Relaxed structures: TiAu4

In TiAu4, a fraction x of the Ti atoms was replaced by Zr. Every composition used one cell of 10 atoms with 2 of these sites, and the atoms and the lattice relaxed.

TiAu4 (I4/m), relaxed in HISS+SOC (our DFT code):
{"group": "I4/m", "cell": {"a": 6.545, "c": 3.886}, "sites": [["Au", "8h", 0.1041, 0.2922, 0.5], ["Ti", "2a", 0, 0, 0]]}

ZrTiAu8 (P4/m), relaxed in PBEsol (our DFT code):
{"group": "P4/m", "cell": {"a": 6.503, "c": 4.028}, "sites": [["Au", "4j", 0.2079, 0.3975, 0], ["Au", "4k", 0.1085, 0.7004, 0.5], ["Ti", "1d", 0.5, 0.5, 0.5], ["Zr", "1a", 0, 0, 0]]}

ZrTiAu8 (P4/m), relaxed in BEEF-vdW (VASP):
{"group": "P4/m", "cell": {"a": 6.696, "c": 4.095}, "sites": [["Au", "4j", 0.2095, 0.3973, 0], ["Au", "4k", 0.1077, 0.702, 0.5], ["Ti", "1d", 0.5, 0.5, 0.5], ["Zr", "1a", 0, 0, 0]]}

ZrTiAu8 (P4/m), relaxed in HISS+SOC (our DFT code):
{"group": "P4/m", "cell": {"a": 6.548, "c": 4.006}, "sites": [["Au", "4j", 0.2098, 0.3972, 0], ["Au", "4k", 0.108, 0.7006, 0.5], ["Ti", "1d", 0.5, 0.5, 0.5], ["Zr", "1a", 0, 0, 0]]}

ZrTiAu8 (P4/m), relaxed in HSE06 (our DFT code):
{"group": "P4/m", "cell": {"a": 6.607, "c": 3.993}, "sites": [["Au", "4j", 0.2102, 0.3964, 0], ["Au", "4k", 0.1081, 0.7008, 0.5], ["Ti", "1d", 0.5, 0.5, 0.5], ["Zr", "1a", 0, 0, 0]]}

ZrAu4 (I4/m), relaxed in BEEF-vdW (VASP):
{"group": "I4/m", "cell": {"a": 6.729, "c": 4.173}, "sites": [["Au", "8h", 0.1046, 0.2954, 0.5], ["Zr", "2a", 0, 0, 0]]}

ZrAu4 (I4/m), relaxed in HISS+SOC (our DFT code):
{"group": "I4/m", "cell": {"a": 6.583, "c": 4.086}, "sites": [["Au", "8h", 0.1046, 0.296, 0.5], ["Zr", "2a", 0, 0, 0]]}
